Computed properties of TiCoRhCu (F-43m)

TiCoRhCu was modelled from TiCoPtCu (F-43m) by replacing Pt by Rh.

The geometry is from r2SCAN (our DFT code, 500 eV cutoff) under symmetry constraints. Values from PBEsol (our DFT code) and the machine-learned potential MACE-MPA-0 follow a separate relaxation.

Computing times, on virtual CPUs of a shared AMD EPYC server
Method | k-points | One run
r2SCAN (our DFT code) | 12×12×12 | 62 s on 1 CPU
r2SCAN (VASP) | 12×12×12 | not given
PBEsol (our DFT code) | 12×12×12 | 40 s on 1 CPU
r2SCAN (our DFT code, second run) | 12×12×12 | 50 s on 1 CPU
RPA@PBEsol (VASP) | n/a | not given
MACE-MPA-0 | n/a | under 1 s on 1 CPU
PBEsol+DMFT (w2dynamics) | 18×18×18 | not given
One run is the wall time to compute the 4-atom cell from scratch, at fixed geometry with those k-points, plus any analysis of its bands, orbitals and charges, which differs between methods. The RPA's time for a cell covers about twenty starts of its program, on the primitive cell and several k-meshes, which count as one run. DMFT's k-points and times are for primitive cells, which can have fewer atoms, and one run covers its bands and all the iterations of its loop.

A machine-learned potential finds that this structure, once disturbed, distorts and gains at least 11 meV per atom. r2SCAN tends to overstate a metal's moments. The density of states is a broadened average over interpolated bands, and can be 20% or more from the value at the Fermi level itself. Bulk TiCoRhCu was computed with parallel spins. At its relaxed geometry under PBEsol, the lower of two antiparallel starts ends within 15 meV per magnetic atom, so the true order is left open. That test may not hold for r2SCAN, which finds much larger moments.

Property | r2SCAN | PBEsol | MACE-MPA-0
Formation energy (eV/atom) | −0.312 | −0.312 | −0.320
Spin moment per atom (μB) | 0.15 | 0.13 | n/a
Volume per atom (Å³) | 12.89 | 12.50 | 13.09
Bulk modulus (GPa) | n/a | n/a | 188
Density of states at E_F (states/eV per atom) | 0.85 | 1.10 | n/a

It has no band gap in r2SCAN. The hybrid HISS in our DFT code has no result, as its electronic state failed the program's own checks. The hybrid HSE06 in our DFT code has no result, as its electronic state failed the program's own checks. Dynamical mean-field theory (PBEsol+DMFT in w2dynamics; U = 7.3 eV and J = 0.88 eV on Co d; U = 4.5 eV and J = 0.67 eV on Rh d; U = 3.7 eV and J = 0.57 eV on Ti d) describes the paramagnet at 600 K. Such results depend on U and J. The paramagnet is a Fermi liquid. It has a mass enhancement of 1.4 and no large unscreened d moment.

At 0 K, MACE-MPA-0 finds no imaginary vibration in a supercell of 32 atoms. The RPA's numerical error is about 5 meV per atom in a crystal with a clear gap and 15 in one without (40 in a magnetic metal), or at times three times that, so it doesn't resolve smaller differences. Its formation energies count from magnetic elements whose own energies can be 0.1 to 0.2 eV per atom off. In RPA@PBEsol (VASP), at the r2SCAN geometry and so with some strain energy, this crystal's formation energy from the elements is −0.295 eV/atom.

The crystal is cubic (F-43m). Its primitive cell in extended XYZ format, in Å:
4
Lattice="0 2.9542 2.9542 2.9542 0 2.9542 2.9542 2.9542 0" pbc="T T T"
Ti 0 0 0
Co 4.431 4.431 4.431
Cu 2.954 2.954 2.954
Rh 1.477 1.477 1.477